Crystal record: BaAlGaSe4 (Ama2)

BaAlGaSe4 was modelled from BaGa2Se4 (Cccm) by replacing 50% of the Ga by Al in an ordered pattern.

How was it computed?
Structure relaxed by r2SCAN in the program VASP. Also run on that structure: the hybrid HSE06 (VASP). Relaxed separately: PBEsol (GPAW).

Computing times, on virtual CPUs of a shared Intel Xeon server
Method | k-points | One run
r2SCAN (VASP) | 4×4×2 | not given
PBEsol (GPAW) | 4×4×2 | 2.7 min on 2 CPUs
r2SCAN+D3(BJ) (VASP) | 4×4×2 | not given
TASK (VASP) | 4×4×2 | not given
DSH (VASP) | 3×3×1 | not given
HSE06 (VASP) | 3×3×1 | not given
One run is the wall time to compute the 14-atom cell from scratch, at fixed geometry with those k-points, plus any analysis of its bands, orbitals and charges, which differs between methods. One run of DSH (VASP) leaves out the run for its permittivity.

What does the calculation predict?
Property | r2SCAN | HSE06 | PBEsol
Band gap (eV) | 2.83 | 3.40 | 2.28
Formation energy (eV/atom) | −1.407 | n/a | −1.180
Volume per atom (Å³) | 29.35 | n/a | 28.22
Bulk modulus (GPa) | 30 | n/a | 30
Harmonic-mean electron mass (m_e) | 0.458 | n/a | 0.413
Harmonic-mean hole mass (m_e) | 0.73 | n/a | 0.56

In r2SCAN the gap is indirect; the valence edge is mainly Se p; the conduction edge is mainly Ga s and Se p. In VASP, PBEsol gives a harmonic-mean hole mass of 0.64 m_e (while in GPAW it gives 0.56 m_e).

What is known of its stability?
At 0 K, PBEsol finds no imaginary vibration at the zone centre.

Where are the atoms?
The crystal is orthorhombic (Ama2). Its primitive cell in extended XYZ format, in Å:
14
Lattice="0 3.1255 -5.7195 0 3.1255 5.7195 11.4911 0 0" pbc="T T T"
Al 0 3.128 -2.758
Al 5.746 3.128 2.758
Ga 0 3.119 2.791
Ga 5.746 3.119 -2.791
Se 1.841 4.671 -2.837
Se 9.65 4.671 -2.837
Se 3.904 4.671 2.837
Se 7.587 4.671 2.837
Se 0 1.508 -1.006
Se 0 4.773 1.047
Se 5.746 1.508 1.006
Se 5.746 4.773 -1.047
Ba 2.873 0.01 0
Ba 8.618 0.01 0